Relaxed structures: SrCaIr2Si2

In SrCaIr2Si2, one Ir atom in 8 was replaced by Co or Ni. All runs used one cell of 24 atoms, in which the atoms and the lattice relaxed.

SrCaIr2Si2 (P4mm), relaxed in HSE06:
{"group": "P4mm", "cell": {"a": 4.078, "c": 7.969}, "sites": [["Ca", "1b", 0.5, 0.5, 0.6415], ["Ir", "2c", 0, 0.5, 0.3431], ["Si", "1a", 0, 0, 0.501], ["Si", "1b", 0.5, 0.5, 0.1877], ["Sr", "1a", 0, 0, 0.0088]]}

SrCaIr2Si2 (P4mm), relaxed in HISS:
{"group": "P4mm", "cell": {"a": 4.068, "c": 8.023}, "sites": [["Ca", "1b", 0.5, 0.5, 0.6397], ["Ir", "2c", 0, 0.5, 0.343], ["Si", "1a", 0, 0, 0.4979], ["Si", "1b", 0.5, 0.5, 0.1904], ["Sr", "1a", 0, 0, 0.0112]]}

Co substituting for Ir in SrCaIr2Si2 (P4mm), 1 in 8, relaxed in r2SCAN:
{"group": "Imm2", "cell": {"a": 8.132, "b": 8.14, "c": 16.018}, "sites": [["Ca", "4c", 0.2479, 0.5, 0.1809], ["Ca", "4c", 0.2481, 0, 0.1805], ["Co", "2b", 0, 0.5, 0.328], ["Ir", "2a", 0, 0, 0.3269], ["Ir", "2a", 0, 0, 0.8297], ["Ir", "2b", 0, 0.5, 0.8283], ["Ir", "8e", 0.2481, 0.2518, 0.3283], ["Si", "4c", 0.2422, 0.5, 0.4045], ["Si", "4c", 0.2491, 0, 0.4061], ["Si", "4d", 0, 0.2492, 0.7492], ["Si", "4d", 0, 0.2569, 0.2504], ["Sr", "4d", 0, 0.2484, 0.9948], ["Sr", "4d", 0, 0.2512, 0.4955]]}

Co substituting for Ir in SrCaIr2Si2 (P4mm), 1 in 8, relaxed in PBEsol:
{"group": "Imm2", "cell": {"a": 8.11, "b": 8.119, "c": 15.207}, "sites": [["Ca", "4c", 0.2478, 0, 0.1763], ["Ca", "4c", 0.2482, 0.5, 0.176], ["Co", "2a", 0, 0, 0.3282], ["Ir", "2a", 0, 0, 0.8283], ["Ir", "2b", 0, 0.5, 0.3272], ["Ir", "2b", 0, 0.5, 0.8297], ["Ir", "8e", 0.2483, 0.2485, 0.3284], ["Si", "4c", 0.2419, 0, 0.4099], ["Si", "4c", 0.2493, 0.5, 0.4119], ["Si", "4d", 0, 0.2427, 0.2454], ["Si", "4d", 0, 0.2508, 0.7438], ["Sr", "4d", 0, 0.2488, 0.4993], ["Sr", "4d", 0, 0.2518, 0.9987]]}

Co substituting for Ir in SrCaIr2Si2 (P4mm), 1 in 8, relaxed in HSE06:
{"group": "Imm2", "cell": {"a": 8.112, "b": 8.118, "c": 16.057}, "sites": [["Ca", "4c", 0.2475, 0.5, 0.1804], ["Ca", "4c", 0.2481, 0, 0.1798], ["Co", "2b", 0, 0.5, 0.3283], ["Ir", "2a", 0, 0, 0.3271], ["Ir", "2a", 0, 0, 0.8299], ["Ir", "2b", 0, 0.5, 0.8285], ["Ir", "8e", 0.2482, 0.2518, 0.3285], ["Si", "4c", 0.2427, 0.5, 0.4037], ["Si", "4c", 0.2493, 0, 0.4056], ["Si", "4d", 0, 0.2494, 0.7502], ["Si", "4d", 0, 0.2566, 0.2518], ["Sr", "4d", 0, 0.2485, 0.9946], ["Sr", "4d", 0, 0.2515, 0.4949]]}

Co substituting for Ir in SrCaIr2Si2 (P4mm), 1 in 8, relaxed in HISS:
{"group": "Imm2", "cell": {"a": 8.096, "b": 8.1, "c": 16.153}, "sites": [["Ca", "4c", 0.2473, 0, 0.1814], ["Ca", "4c", 0.2482, 0.5, 0.1807], ["Co", "2a", 0, 0, 0.3284], ["Ir", "2a", 0, 0, 0.8286], ["Ir", "2b", 0, 0.5, 0.3273], ["Ir", "2b", 0, 0.5, 0.8297], ["Ir", "8e", 0.2484, 0.2483, 0.3285], ["Si", "4c", 0.2433, 0, 0.4021], ["Si", "4c", 0.2494, 0.5, 0.4043], ["Si", "4d", 0, 0.2438, 0.2537], ["Si", "4d", 0, 0.2504, 0.7516], ["Sr", "4d", 0, 0.2485, 0.4935], ["Sr", "4d", 0, 0.2514, 0.9934]]}

Ni substituting for Ir in SrCaIr2Si2 (P4mm), 1 in 8, relaxed in r2SCAN:
{"group": "Imm2", "cell": {"a": 8.104, "b": 8.112, "c": 16.078}, "sites": [["Ca", "4c", 0.2486, 0.5, 0.1802], ["Ca", "4c", 0.2497, 0.5, 0.6794], ["Ir", "2a", 0, 0, 0.3261], ["Ir", "2a", 0, 0, 0.83], ["Ir", "2b", 0, 0.5, 0.8284], ["Ir", "8e", 0.2467, 0.2531, 0.3283], ["Ni", "2b", 0, 0.5, 0.3288], ["Si", "4c", 0.2475, 0.5, 0.4073], ["Si", "4c", 0.248, 0, 0.4062], ["Si", "4d", 0, 0.2485, 0.7492], ["Si", "4d", 0, 0.2525, 0.2476], ["Sr", "4d", 0, 0.2505, 0.996], ["Sr", "4d", 0, 0.2507, 0.4957]]}

Ni substituting for Ir in SrCaIr2Si2 (P4mm), 1 in 8, relaxed in PBEsol:
{"group": "Imm2", "cell": {"a": 8.081, "b": 8.089, "c": 15.329}, "sites": [["Ca", "4c", 0.2483, 0, 0.1762], ["Ca", "4c", 0.2499, 0, 0.6752], ["Ir", "2a", 0, 0, 0.8284], ["Ir", "2b", 0, 0.5, 0.3263], ["Ir", "2b", 0, 0.5, 0.8302], ["Ir", "8e", 0.247, 0.2472, 0.3284], ["Ni", "2a", 0, 0, 0.3289], ["Si", "4c", 0.247, 0, 0.4123], ["Si", "4c", 0.2482, 0.5, 0.4114], ["Si", "4d", 0, 0.2469, 0.2429], ["Si", "4d", 0, 0.2515, 0.7442], ["Sr", "4d", 0, 0.2491, 0.4992], ["Sr", "4d", 0, 0.2497, 0.9996]]}

Ni substituting for Ir in SrCaIr2Si2 (P4mm), 1 in 8, relaxed in HSE06:
{"group": "Imm2", "cell": {"a": 8.076, "b": 8.083, "c": 16.143}, "sites": [["Ca", "4c", 0.2489, 0, 0.1795], ["Ca", "4c", 0.2492, 0, 0.6787], ["Ir", "2a", 0, 0, 0.8287], ["Ir", "2b", 0, 0.5, 0.3262], ["Ir", "2b", 0, 0.5, 0.8301], ["Ir", "8e", 0.2464, 0.2466, 0.3285], ["Ni", "2a", 0, 0, 0.329], ["Si", "4c", 0.2477, 0.5, 0.4055], ["Si", "4c", 0.249, 0, 0.407], ["Si", "4d", 0, 0.2488, 0.2483], ["Si", "4d", 0, 0.2517, 0.7503], ["Sr", "4d", 0, 0.2491, 0.996], ["Sr", "4d", 0, 0.2496, 0.4954]]}

Ni substituting for Ir in SrCaIr2Si2 (P4mm), 1 in 8, relaxed in HISS:
{"group": "Imm2", "cell": {"a": 8.053, "b": 8.059, "c": 16.267}, "sites": [["Ca", "4c", 0.2489, 0.5, 0.1805], ["Ca", "4c", 0.2491, 0.5, 0.6797], ["Ir", "2a", 0, 0, 0.3264], ["Ir", "2a", 0, 0, 0.8301], ["Ir", "2b", 0, 0.5, 0.8287], ["Ir", "8e", 0.2464, 0.2535, 0.3285], ["Ni", "2b", 0, 0.5, 0.329], ["Si", "4c", 0.2477, 0, 0.4042], ["Si", "4c", 0.2494, 0.5, 0.4056], ["Si", "4d", 0, 0.2483, 0.7518], ["Si", "4d", 0, 0.2508, 0.2499], ["Sr", "4d", 0, 0.2503, 0.4942], ["Sr", "4d", 0, 0.251, 0.9948]]}
